Pb2SnSTe2 (Cm)

Pb2SnSTe2 was modelled from Pb2SnSeTe2 (Cm; itself made from PbTe by substitution) by replacing Se by S.

VASP relaxed the cell in r2SCAN, with PBE PAW potentials (S, Sn_d, Te, Pb_d), a 450 eV cutoff, Gaussian smearing of 0.02 eV. That geometry also served for the hybrid HSE06 (VASP).

Computing times, on virtual CPUs of a shared server
Method | k-points | One run
r2SCAN (VASP) | 6×4×6 | not given
r2SCAN (GPAW) | 6×4×6 | 35 min on 8 CPUs
GLLB-SC (GPAW) | 6×4×6 | 4.5 min on 8 CPUs
HSE06 (VASP) | 3×2×3 | not given
One run is the wall time to compute the 12-atom cell from scratch, at fixed geometry with those k-points, plus any analysis of its bands, orbitals and charges, which differs between methods.

A machine-learned potential finds that this structure, once disturbed, distorts and gains at least 7 meV per atom. The HSE06 k-mesh misses a band edge, which was reached by a step of 0.11 eV along the r2SCAN bands. Spin-orbit coupling is left out of the properties listed below, though the crystal holds Pb and Te. The formation energy's elemental references include the S8 molecule.

{"space_group": "Cm (No. 8)", "abc_angstrom": [23.267, 4.442, 7.895], "angles": [90, 109.51, 90], "sites": [["S", "2a", 0.658, 0, 0.9566], ["S", "2a", 0.5039, 0, 0.4899], ["Sn", "2a", 0.4158, 0, 0.7529], ["Sn", "2a", 0.0918, 0, 0.7739], ["Te", "2a", 0.9977, 0, 0.9748], ["Te", "2a", 0.3409, 0, 0.9967], ["Te", "2a", 0.827, 0, 0.4785], ["Te", "2a", 0.1661, 0, 0.49], ["Pb", "2a", 0.9308, 0, 0.2975], ["Pb", "2a", 0.2448, 0, 0.2381], ["Pb", "2a", 0.5759, 0, 0.2745], ["Pb", "2a", 0.7474, 0, 0.7766]]}

At 0 K, the machine-learned potential PET-OMat-S finds it unstable, with imaginary vibration at the zone centre (down to 33i cm⁻¹).

Property | Method and value
Band gap (eV) | r2SCAN gives 0.61, HSE06 gives 0.77
Formation energy (eV/atom) | r2SCAN gives −0.442
Volume per atom (Å³) | r2SCAN gives 32.05
Harmonic-mean electron mass (m_e) | r2SCAN gives 0.185

In r2SCAN the gap is indirect; the conduction edge is mainly Pb p and Sn p. PBEsol in the program VASP disagrees on the band gap, giving 0.16 eV.